Trigonal RbTe2Se6 from first principles

This crystal was derived from CsTe2O6 (R-3m) by replacing O by Se, then replacing Cs by Rb.

How was it computed?
We optimised the atoms and lattice with plane-wave r2SCAN in our DFT code, keeping the symmetry. For comparison we relaxed it with PBEsol (our DFT code) and the machine-learned potential PET-MAD-S 1.6.

Computing times, on virtual CPUs of a shared Intel Xeon (Granite Rapids) server
Method | k-points | One run
r2SCAN (our DFT code) | 5×5×5 | 3.3 min on 4 CPUs
r2SCAN (VASP) | 5×5×5 | not given
PBEsol (our DFT code) | 5×5×5 | 2.8 min on 2 CPUs
PET-MAD-S 1.6 | n/a | under 1 s on 1 CPU
One run is the wall time to compute the 18-atom cell from scratch, at fixed geometry with those k-points, plus any analysis of its bands, orbitals and charges, which differs between methods.

A machine-learned potential finds that this structure, once disturbed, distorts and gains at least 136 meV per atom. The density of states is a broadened average over interpolated bands, and can be 20% or more from the value at the Fermi level itself.

Where are the atoms?
The crystal is trigonal (R-3m). Its primitive cell in extended XYZ format, in Å:
18
Lattice="-6.9337 4.9128 4.7727 -0.2256 9.7437 0 -6.9337 4.9128 -4.7727" pbc="T T T"
Se -5.744 5.206 2.804
Se -8.802 10.204 2.042
Se -12.29 11.525 0
Se -1.803 8.044 0
Se -8.802 10.204 -2.042
Se -8.349 14.363 -2.804
Se -5.931 12.272 0
Se -8.162 7.298 0
Se -8.349 14.363 2.804
Se -5.291 9.365 2.042
Se -5.291 9.365 -2.042
Se -5.744 5.206 -2.804
Te -6.934 4.913 0
Te -3.58 7.328 2.386
Te -7.047 9.785 0
Te -3.58 7.328 -2.386
Rb -12.029 16.703 0
Rb -2.064 2.866 0

What is known of its stability?
At 0 K, PET-MAD-S 1.6 finds it unstable, with imaginary vibration at the zone centre (down to 59i cm⁻¹).

What does the calculation predict?
Property | r2SCAN | PBEsol | PET-MAD-S 1.6
Formation energy (eV/atom) | −0.066 | −0.048 | −0.080
Volume per atom (Å³) | 35.24 | 33.80 | 34.89
Bulk modulus (GPa) | n/a | n/a | 22
Density of states within 0.4 eV of E_F (states/eV per atom) | 0.47 | 0.52 | n/a

It has no band gap in r2SCAN, and the states at the Fermi level are mainly Se p.